Pt3TeSe5 (P31m)

The starting structure is that of PtSe2 (P-3m1), with 1/6 of the Se replaced by Te in one ordered arrangement.

The geometry is from rev-vdW-DF2 (VASP, 450 eV cutoff) under symmetry constraints.

Computing times, on virtual CPUs of a shared server
Method | k-points | One run
rev-vdW-DF2 (VASP) | 6×6×7 | 2.5 min on 2 CPUs
r2SCAN+rVV10 (VASP) | 6×6×7 | 4.8 min on 2 CPUs
One run is the wall time to compute the 9-atom cell from scratch, at fixed geometry with those k-points, plus any analysis of its bands, orbitals and charges, which differs between methods.

The density of states is a broadened average over interpolated bands, and can be 20% or more from the value at the Fermi level itself. The k-mesh alone can make changes of about 3% in the density of states, so its trend here is hardly resolved.

The crystal is trigonal (P31m). Its primitive cell in extended XYZ format, in Å:
9
Lattice="3.322 0 5.7539 3.322 0 -5.7539 0 5.0391 0" pbc="T T T"
Se 2.23 1.298 3.862
Se 3.322 3.78 1.918
Se 2.184 1.298 0
Se 3.322 3.78 -1.918
Se 2.23 1.298 -3.862
Te 0 3.619 0
Pt 4.405 0.015 0
Pt 1.119 0.015 1.939
Pt 1.119 0.015 -1.939

Method | Formation energy (eV/atom) | Volume per atom (Å³) | Density of states at E_F (states/eV per atom) | Highest phonon at Γ (cm⁻¹)
rev-vdW-DF2 | −0.368 | 21.40 | 0.30 | 202

It has no band gap in rev-vdW-DF2, and the states at the Fermi level are mainly Pt d and Se p. The tight-binding model GFN1-xTB has no result, as it relaxes the parent to another structure.

At 0 K, rev-vdW-DF2 finds no imaginary vibration at the zone centre.